Relaxed structures: BN

A uniaxial stress strained BN along [11-20]. Positive strain is tensile. The atoms and the rest of the lattice relaxed, so that the only stress is the imposed one.

BN (P63/mmc), +1% uniaxial strain along [11-20], relaxed in rev-vdW-DF2 (Quantum ESPRESSO):
{"group": "Cmcm", "cell": {"a": 2.538, "b": 4.342, "c": 6.572}, "sites": [["B", "4c", 0, 0.0014, 0.75], ["N", "4c", 0, 0.3328, 0.25]]}

BN (P63/mmc), +2% uniaxial strain along [11-20], relaxed in rev-vdW-DF2 (Quantum ESPRESSO):
{"group": "Cmcm", "cell": {"a": 2.563, "b": 4.333, "c": 6.574}, "sites": [["B", "4c", 0, 0.0029, 0.75], ["N", "4c", 0, 0.332, 0.25]]}

BN (P63/mmc), +2% uniaxial strain along [11-20], other dimensions held, relaxed in rev-vdW-DF2 (Quantum ESPRESSO):
{"group": "Cmcm", "cell": {"a": 2.563, "b": 4.352, "c": 6.568}, "sites": [["B", "4c", 0, 0.0024, 0.75], ["N", "4c", 0, 0.3322, 0.25]]}
